Pt2CuAl (P4mm)

This crystal was modelled from Ag2CuAl (Pmm2; itself made from Cu by substitution) by replacing Ag by Pt.

Method
Our DFT code relaxed the cell in r2SCAN, with our DFT code's soft PAW datasets, plane waves to 500 eV, Gaussian smearing of 0.1 eV. A copy was also relaxed with PBEsol (our DFT code).

Computing times, on virtual CPUs of a shared AMD EPYC server
Method | k-points | One run
r2SCAN (our DFT code) | 11×11×5 | 27 s on 1 CPU
r2SCAN (VASP) | 11×11×5 | not given
PBEsol (our DFT code) | 11×11×5 | 19 s on 1 CPU
r2SCAN+SOC (VASP) | 11×11×5 | not given
HSE03 (our DFT code) | 9×9×4 | 43 s on 2 CPUs
HSE06 (our DFT code) | 9×9×4 | 43 s on 2 CPUs
One run is the wall time to compute the 4-atom cell from scratch, at fixed geometry with those k-points, plus any analysis of its bands, orbitals and charges, which differs between methods.

The cell's proportions changed by 26% as it relaxed. A machine-learned potential finds that this structure, once disturbed, distorts and gains at least 53 meV per atom. The plasma energy is the unscreened one, from the bands' slopes on the Fermi surface, which was sampled on a fine grid of its own, and not on the k-mesh. It is not the plasmon's energy, which is shifted by transitions between bands. Among metals that have been measured, Drude fits to optical data mostly come within 10% of such values for simple and noble metals. They are up to about 40% lower for transition metals and their compounds, and lower still for strongly correlated ones. The mean over directions is a root mean square, and can be far from the value in any one direction: here the values in the basal plane and along c differ by a factor of up to 1.8. Spin-orbit coupling can matter with Pt: in tests on metals with 5d elements, it lowered the plasma energy by 5% typically and 17% at most. The product ρλ of resistivity and mean free path follows from the Fermi surface alone, which was sampled on a fine grid of its own, and not on the k-mesh. It assumes one mean free path λ for all electrons, and gives neither ρ nor λ by itself. The smaller it is, the less resistivity a thin film's or wire's surfaces add. As a guide to real films it is rough: among metals that have been measured, fits to resistivity against thickness match it for some, and are larger for most, at times tenfold. The mean over directions is a harmonic one, and can be far from the value in any one direction: here the values in the basal plane and along c differ by a factor of up to 3.6. Spin-orbit coupling can matter with Pt: in tests on W and Pt, it raised ρλ by 10 to 25%.

Properties
Formation energy (eV/atom): r2SCAN gives −0.504, PBEsol gives −0.461
Volume per atom (Å³): r2SCAN gives 14.18, PBEsol gives 13.99
Drude plasma energy (mean over directions), in eV: r2SCAN gives 4.89, PBEsol gives 4.83
Resistivity times mean free path, ρλ (mean over directions), in 10⁻¹⁶ Ω m²: r2SCAN gives 13.7, PBEsol gives 13.2

It has no band gap in r2SCAN. It has none in HSE03 or HSE06 either. Local-orbital BLYP in the program SIESTA disagrees on the volume per atom, giving 15.54 Å³. TM in the program VASP has no result, as its relaxation didn't settle in 14 steps.

Stability
At 0 K, PBEsol finds it unstable against strain.

Structure
The crystal is tetragonal, P4mm (No. 99), with a = 3.229 Å, c = 5.441 Å. Its sites are Al 1b (1/2, 1/2, 0.750); Cu 1a (0, 0, 0.005); Pt 1b (1/2, 1/2, 0.215), 1a (0, 0, 0.529).